Relaxed structures: Ga8P3As2Sb3

One point defect at a time was put into Ga8P3As2Sb3: Sb-on-P antisite (site 3 of 3); P interstitial. The perfect cell has 48 atoms. Its lattice was held, and the atoms relaxed.

Ga8P3As2Sb3 (P3m1), relaxed in r2SCAN:
{"group": "P3m1", "cell": {"a": 4.064, "c": 26.843}, "sites": [["As", "1a", 0, 0, 0.209], ["As", "1b", "1/3", "2/3", 0.8558], ["Ga", "1a", 0, 0, 0.1168], ["Ga", "1a", 0, 0, 0.376], ["Ga", "1a", 0, 0, 0.6281], ["Ga", "1a", 0, 0, 0.8862], ["Ga", "1b", "1/3", "2/3", 0.0016], ["Ga", "1b", "1/3", "2/3", 0.2387], ["Ga", "1b", "1/3", "2/3", 0.4904], ["Ga", "1b", "1/3", "2/3", 0.7648], ["P", "1a", 0, 0, 0.4642], ["P", "1a", 0, 0, 0.9746], ["P", "1b", "1/3", "2/3", 0.0903], ["Sb", "1a", 0, 0, 0.726], ["Sb", "1b", "1/3", "2/3", 0.3375], ["Sb", "1b", "1/3", "2/3", 0.5897]]}

Ga8P3As2Sb3 (P3m1), relaxed in PBEsol:
{"group": "P3m1", "cell": {"a": 4.052, "c": 26.756}, "sites": [["As", "1a", 0, 0, 0.2089], ["As", "1c", "2/3", "1/3", 0.8561], ["Ga", "1a", 0, 0, 0.1166], ["Ga", "1a", 0, 0, 0.376], ["Ga", "1a", 0, 0, 0.6281], ["Ga", "1a", 0, 0, 0.8864], ["Ga", "1c", "2/3", "1/3", 0.0016], ["Ga", "1c", "2/3", "1/3", 0.2386], ["Ga", "1c", "2/3", "1/3", 0.4902], ["Ga", "1c", "2/3", "1/3", 0.7649], ["P", "1a", 0, 0, 0.4643], ["P", "1a", 0, 0, 0.975], ["P", "1c", "2/3", "1/3", 0.0904], ["Sb", "1a", 0, 0, 0.7259], ["Sb", "1c", "2/3", "1/3", 0.3373], ["Sb", "1c", "2/3", "1/3", 0.5894]]}

A neutral Sb-on-P antisite (site 3 of 3) in Ga8P3As2Sb3 (P3m1), 48-atom cell, relaxed in r2SCAN:
{"group": "P31m", "cell": {"a": 7.039, "c": 26.843}, "sites": [["As", "1a", 0, 0, 0.2093], ["As", "2b", "1/3", "2/3", 0.2113], ["As", "3c", 0, 0.6626, 0.8535], ["Ga", "1a", 0, 0, 0.1168], ["Ga", "1a", 0, 0, 0.3765], ["Ga", "1a", 0, 0, 0.6282], ["Ga", "1a", 0, 0, 0.8786], ["Ga", "2b", "1/3", "2/3", 0.1198], ["Ga", "2b", "1/3", "2/3", 0.3763], ["Ga", "2b", "1/3", "2/3", 0.6263], ["Ga", "2b", "1/3", "2/3", 0.8857], ["Ga", "3c", 0, 0.6417, 0.0044], ["Ga", "3c", 0, 0.6628, 0.7627], ["Ga", "3c", 0, 0.667, 0.49], ["Ga", "3c", 0, 0.6679, 0.2399], ["P", "1a", 0, 0, 0.4643], ["P", "2b", "1/3", "2/3", 0.4643], ["P", "2b", "1/3", "2/3", 0.9747], ["P", "3c", 0, 0.6615, 0.0927], ["Sb", "1a", 0, 0, 0.726], ["Sb", "1a", 0, 0, 0.9749], ["Sb", "2b", "1/3", "2/3", 0.7236], ["Sb", "3c", 0, 0.6672, 0.3382], ["Sb", "3c", 0, 0.6683, 0.5889]]}

A neutral Sb-on-P antisite (site 3 of 3) in Ga8P3As2Sb3 (P3m1), 48-atom cell, relaxed in PBEsol:
{"group": "P31m", "cell": {"a": 7.018, "c": 26.756}, "sites": [["As", "1a", 0, 0, 0.791], ["As", "2b", "1/3", "2/3", 0.7886], ["As", "3c", 0, 0.3378, 0.1462], ["Ga", "1a", 0, 0, 0.1214], ["Ga", "1a", 0, 0, 0.3714], ["Ga", "1a", 0, 0, 0.6234], ["Ga", "1a", 0, 0, 0.8836], ["Ga", "2b", "1/3", "2/3", 0.1141], ["Ga", "2b", "1/3", "2/3", 0.374], ["Ga", "2b", "1/3", "2/3", 0.6237], ["Ga", "2b", "1/3", "2/3", 0.8803], ["Ga", "3c", 0, 0.3318, 0.7603], ["Ga", "3c", 0, 0.3329, 0.5102], ["Ga", "3c", 0, 0.3378, 0.2371], ["Ga", "3c", 0, 0.3588, 0.9956], ["P", "1a", 0, 0, 0.5356], ["P", "2b", "1/3", "2/3", 0.025], ["P", "2b", "1/3", "2/3", 0.5356], ["P", "3c", 0, 0.3383, 0.9072], ["Sb", "1a", 0, 0, 0.0249], ["Sb", "1a", 0, 0, 0.2737], ["Sb", "2b", "1/3", "2/3", 0.2767], ["Sb", "3c", 0, 0.3311, 0.4114], ["Sb", "3c", 0, 0.3327, 0.6619]]}

A neutral P interstitial in Ga8P3As2Sb3 (P3m1), 48-atom cell, relaxed in r2SCAN:
49
Lattice="0 7.039 0 -6.0959 3.5195 0 0 0 26.8431" pbc="T T T"
Ga -2.044 1.185 0.059
Ga -4.079 4.7 0.063
Ga -0.017 4.704 0.056
P -2.023 1.199 2.43
P -4.059 4.717 2.431
P -6.089 8.236 2.422
Ga -6.086 3.538 3.124
Ga -2.02 3.552 3.122
Ga -4.057 7.069 3.139
As -6.058 3.539 5.575
As -1.993 3.571 5.573
As -4.027 7.081 5.602
Ga -1.97 1.23 6.332
Ga -4.036 4.72 6.356
Ga -6.062 8.245 6.409
Sb -1.914 1.309 8.945
Sb -4.029 4.794 8.977
Sb -6.061 8.284 9.064
Ga -3.93 7.17 9.959
Ga -6.033 3.597 10.057
Ga -2.041 3.623 10.078
P -3.146 6.877 12.085
P -2.201 3.589 12.411
P -6.077 10.466 12.393
Ga -1.716 1.385 13.07
Ga -0.464 4.826 13.297
Ga -4.231 4.323 13.403
P -4.829 6.698 13.361
Ga -4.212 7.03 15.633
Sb -1.996 1.232 15.732
Sb -4.162 4.495 16.047
Sb -0.314 4.792 15.967
Ga -2.119 3.409 17.128
Ga -0.181 7.066 17.126
Sb -4.119 7.025 19.2
Sb -2.1 3.459 19.705
Sb -0.101 7.026 19.705
Ga -4.14 4.826 20.57
Ga -6.027 8.092 20.577
Ga -2.271 8.082 20.641
As -4.105 4.708 23.013
As -0.022 4.676 23.017
As -2.093 8.195 23.057
Ga -2.071 3.524 23.809
Ga -0.031 7.033 23.808
Ga -4.107 7.031 23.864
P -2.051 3.53 26.18
P -4.084 7.045 26.216
P -0.015 7.047 26.179

A neutral P interstitial in Ga8P3As2Sb3 (P3m1), 48-atom cell, relaxed in PBEsol:
49
Lattice="0 7.018 0 -6.0778 3.509 0 0 0 26.756" pbc="T T T"
Ga -0.018 4.692 0.05
Ga -2.032 1.183 0.052
Ga -4.065 4.683 0.06
P -2.017 1.196 2.421
P -4.048 4.701 2.425
P -6.074 8.212 2.411
Ga -6.071 3.526 3.097
Ga -2.015 3.541 3.094
Ga -4.047 7.048 3.104
As -1.988 3.554 5.547
As -6.045 3.519 5.55
As -4.019 7.054 5.568
Ga -1.971 1.218 6.301
Ga -4.028 4.701 6.314
Ga -6.044 8.21 6.381
Sb -1.929 1.305 8.914
Sb -4.033 4.796 8.931
Sb -6.047 8.256 9.034
Ga -6.026 3.593 10.015
Ga -2.054 3.622 10.037
Ga -3.93 7.149 9.964
P -3.115 6.795 12.079
P -6.067 10.439 12.345
P -2.209 3.585 12.366
Ga -1.71 1.389 13.016
Ga -0.471 4.82 13.244
P -4.833 6.674 13.346
Ga -4.225 4.315 13.368
Ga -4.196 7.023 15.612
Sb -1.972 1.24 15.671
Sb -0.325 4.794 15.913
Sb -4.139 4.483 16.014
Ga -2.101 3.391 17.101
Ga -0.181 7.056 17.096
Sb -4.096 7.006 19.052
Sb -2.083 3.442 19.669
Sb -0.096 7.005 19.665
Ga -4.117 4.846 20.496
Ga -5.967 8.053 20.508
Ga -2.288 8.038 20.581
As -4.085 4.705 22.935
As -0.006 4.659 22.944
As -2.087 8.167 22.991
Ga -2.059 3.517 23.729
Ga -0.021 7.013 23.729
Ga -4.09 7.009 23.813
P -0.011 0.008 26.097
P -2.042 3.521 26.097
P -4.069 7.024 26.154
